TiOsIn2 (F-43m)

This crystal was built from TiOsAl2 (F-43m) by replacing Al by In.

We optimised the atoms and lattice with plane-wave r2SCAN in VASP, keeping the symmetry. We then ran the hybrid HSE06 (VASP) on the result. For comparison we relaxed it with PBEsol (Quantum ESPRESSO).

Computing times, on virtual CPUs of a shared Intel Xeon server
Method | k-points | One run
r2SCAN (VASP) | 11×11×11 | not given
r2SCAN (GPAW) | 11×11×11 | 3.8 min on 2 CPUs
PBEsol (Quantum ESPRESSO) | 11×11×11 | not given
LAK (VASP) | 11×11×11 | not given
HSE06 (VASP) | 10×10×10 | not given
CAM-B3LYP (VASP) | 4×4×4 | not given
RPA@r2SCAN (VASP) | n/a | not given
PBEsol+DMFT (w2dynamics) | 16×16×16 | not given
One run is the wall time to compute the 4-atom cell from scratch, at fixed geometry with those k-points, plus any analysis of its bands, orbitals and charges, which differs between methods. HSE06 (VASP) takes its exact exchange from every second k-point along each axis. Semilocal runs correct the energies, forces and stresses of CAM-B3LYP (VASP) for a coarse k-mesh, and a single run's time leaves them out. The RPA's time for a cell covers about twenty starts of its program, on the primitive cell and several k-meshes, which count as one run. DMFT's k-points and times are for primitive cells, which can have fewer atoms, and one run covers its bands and all the iterations of its loop.

A machine-learned potential finds that this structure, once disturbed, distorts and gains at least 159 meV per atom. Spin-orbit coupling is left out of the properties listed below, though the crystal holds Os.

The crystal is cubic (F-43m). Its primitive cell in JSON:
{"lattice_angstrom": [[0.0, 3.2759, 3.2759], [3.2759, 0.0, 3.2759], [3.2759, 3.2759, 0.0]], "species": ["In", "In", "Ti", "Os"], "fractional": [[0.5, 0.5, 0.5], [0.25, 0.25, 0.25], [0.0, 0.0, 0.0], [0.75, 0.75, 0.75]]}

At 0 K, BEEF-vdW in the program VASP finds no imaginary vibration at the zone centre, though the machine-learned potential SevenNet-l3i5 finds it unstable, with imaginary vibration at the zone centre (down to 46i cm⁻¹). In r2SCAN it is unstable against its elements. The RPA's numerical error is about 5 meV per atom in a crystal with a clear gap and 15 in one without, or at times three times that, so it doesn't resolve smaller differences. In RPA@r2SCAN (VASP), at the r2SCAN geometry, this crystal's formation energy from the elements is 0.103 eV/atom.

Method | Band gap (eV) | Formation energy (eV/atom) | Volume per atom (Å³)
r2SCAN | 0.00 | 0.057 | 17.58
HSE06 | 0.16 | n/a | n/a
PBEsol | 0.00 | 0.140 | 17.29

It has no band gap in r2SCAN. CAM-B3LYP typically makes a semiconductor's gap 2.5 eV too wide. The hybrid CAM-B3LYP in the program VASP disagrees on the band gap, giving 2.25 eV. Dynamical mean-field theory (PBEsol+DMFT in w2dynamics; U = 3.7 eV and J = 0.57 eV on Ti d) describes the paramagnet at 600 K. Such results depend on U and J. The paramagnet is a Fermi liquid. It has a mass enhancement of 1.1 and no large unscreened d moment.